Hg2Cd2SeTe3 (Fmm2)

Hg2Cd2SeTe3 was derived from Mg2Cd2SeTe3 (Fmm2; itself made from CdTe by substitution) by replacing Mg by Hg.

Structure relaxed by r2SCAN in our DFT code. Also run on that structure: G0W0@HSE06 (VASP).

Computing times, on virtual CPUs of a shared AMD EPYC server
Method | k-points | One run
r2SCAN (our DFT code) | 5×5×5 | 2.4 min on 1 CPU
TASK (GPAW) | 5×5×5 | not given
MVS (VASP) | 5×5×5 | not given
HSE06 (our DFT code) | 3×3×3 | 72 s on 2 CPUs
HISS (our DFT code) | 3×3×3 | 74 s on 2 CPUs
G0W0@HSE06 (VASP) | 2×2×2 | not given
evGW0@r2SCAN (VASP) | 2×2×2 | not given
One run is the wall time to compute the 8-atom cell from scratch, at fixed geometry with those k-points, plus any analysis of its bands, orbitals and charges, which differs between methods.

The G0W0@HSE06 gap is rough, as its basis and k-mesh aren't fully converged. Spin-orbit coupling is left out of the properties listed below, though the crystal holds Hg and Te. For the thermal conductivity, force constants were fitted to randomly displaced supercells, with k-meshes of their own, for the phonons' Boltzmann equation with three-phonon, four-phonon and isotope scattering. The crystal is perfect, ordered and at its 0 K volume, and conduction and scattering by electrons are left out. With r2SCAN or PBEsol, half of about 90 measured crystals came within a fifth and nine in ten within a factor of 2, not counting the softest and most anharmonic, for which no value is given. Heat that tunnels between modes is added, by Wigner's formula. Where a gap was too narrow for Born charges, long-range dipole forces are left out, which in tests changed a value by up to about 10%. A random alloy can conduct several times less than an ordered one, and tens of times less if its masses differ widely. A learned potential lacks long-range dipole forces, and is typically 10 to 25% from DFT.

The crystal is orthorhombic, Fmm2 (No. 42), with a = 9.144 Å, b = 9.159 Å, c = 12.892 Å. Its sites are Hg 8d (0.243, 0, 0.4964); Se 4a (0, 0, 0.3748); Cd 8c (0, 0.237, 0.2545); Te 8b (1/4, 1/4, 0.1255), 4a (0, 0, 0.8724).

At 0 K, r2SCAN finds no imaginary vibration at the zone centre.

Property | Method and value
Band gap (eV) | r2SCAN gives 0.22, G0W0@HSE06 gives 0.64
Formation energy (eV/atom) | r2SCAN gives −0.404
Volume per atom (Å³) | r2SCAN gives 33.74
Mean lattice thermal conductivity at 300 K (W/(m K)) | r2SCAN gives 1.01

The r2SCAN gap is so narrow that the bands may be crossed or inverted. The self-consistent evGW0@r2SCAN in the program VASP gives a band gap of 0.48 eV. MVS in the program VASP disagrees on the band gap, giving 1.40 eV. PBEsol in the program VASP disagrees on the mean lattice thermal conductivity at 300 K, giving 1.58 W/(m K).